NiAuSn8Sb10 (Cmmm)

NiAuSn8Sb10 was derived from AuSn4Sb5 (I4/mmm) by replacing 50% of the Au by Ni in an ordered pattern.

We optimised the atoms and lattice with plane-wave r2SCAN in our DFT code, keeping the symmetry. For comparison we relaxed it with the hybrid HSE06 (our DFT code) and PBEsol (our DFT code).

Computing times, on virtual CPUs of a shared AMD EPYC server
Method | k-points | One run
r2SCAN (our DFT code) | 5×6×5 | 3 min on 2 CPUs
r2SCAN (VASP) | 5×6×5 | not given
PBEsol (our DFT code) | 5×6×5 | 2.2 min on 2 CPUs
r2SCAN+rVV10 (our DFT code) | 5×6×5 | 58 s on 4 CPUs
HSE03 (our DFT code) | 5×6×5 | 2.6 min on 16 CPUs
HSE06 (our DFT code) | 5×6×5 | 1.7 min on 16 CPUs
PBEsol+DMFT (w2dynamics) | 6×6×6 | not given
One run is the wall time to compute the 20-atom cell from scratch, at fixed geometry with those k-points, plus any analysis of its bands, orbitals and charges, which differs between methods. DMFT's k-points and times are for primitive cells, which can have fewer atoms, and one run covers its bands and all the iterations of its loop.

A machine-learned potential finds that this structure, once disturbed, distorts and gains at least 16 meV per atom. The properties listed below are for a state with no moment on Ni. HSE06 tends to make a metal's bands too wide and its moments too large, so a GGA is often nearer to measurement. The density of states is a broadened average over interpolated bands, and can be 20% or more from the value at the Fermi level itself. The k-mesh alone can make changes of about 3% in the density of states, so its trend here is hardly resolved.

The crystal is orthorhombic (Cmmm). Its primitive cell in POSCAR format:
NiAuSn8Sb10
1.0
4.257 4.257 0
4.2777 -4.2777 0
-2.1285 -2.1285 -15.0058
Sn Sb Ni Au
8 10 1 1
Direct
0.8037 0 0.6074
0.3038 0.5 0.6076
0.6962 0.5 0.3924
0.1963 0 0.3926
0.5995 0 0.1991
0.0997 0.5 0.1993
0.9003 0.5 0.8007
0.4005 0 0.8009
0.5 0 0
0 0.5 0
0.9153 0 0.8306
0.4079 0.5 0.8159
0.5921 0.5 0.1841
0.0847 0 0.1694
0.6998 0 0.3995
0.1993 0.5 0.3986
0.8007 0.5 0.6014
0.3002 0 0.6005
0 0 0
0.5 0.5 0

At 0 K, the machine-learned potential PET-OMat-S finds it unstable, with imaginary vibration at the zone centre (down to 90i cm⁻¹). In r2SCAN it is unstable against its elements.

Property | r2SCAN | HSE06 | PBEsol
Formation energy (eV/atom) | 0.086 | 0.086 | 0.023
Volume per atom (Å³) | 27.33 | 27.00 | 26.56
Bulk modulus (GPa) | n/a | n/a | 62
Density of states within 0.4 eV of E_F (states/eV per atom) | 0.52 | 0.45 | 0.55

It has no band gap in r2SCAN, and the states at the Fermi level are mainly Sb p and Sn p. It has none in HSE03 or HSE06 either. Dynamical mean-field theory (PBEsol+DMFT in w2dynamics; U = 8.5 eV and J = 0.93 eV on Ni d; a static U of 2 eV on Sb p) describes the paramagnet at 600 K. Such results depend on U and J, and some true Mott insulators stay metals. The paramagnet is a Fermi liquid. It has a mass enhancement of 1.1 and no large unscreened d moment.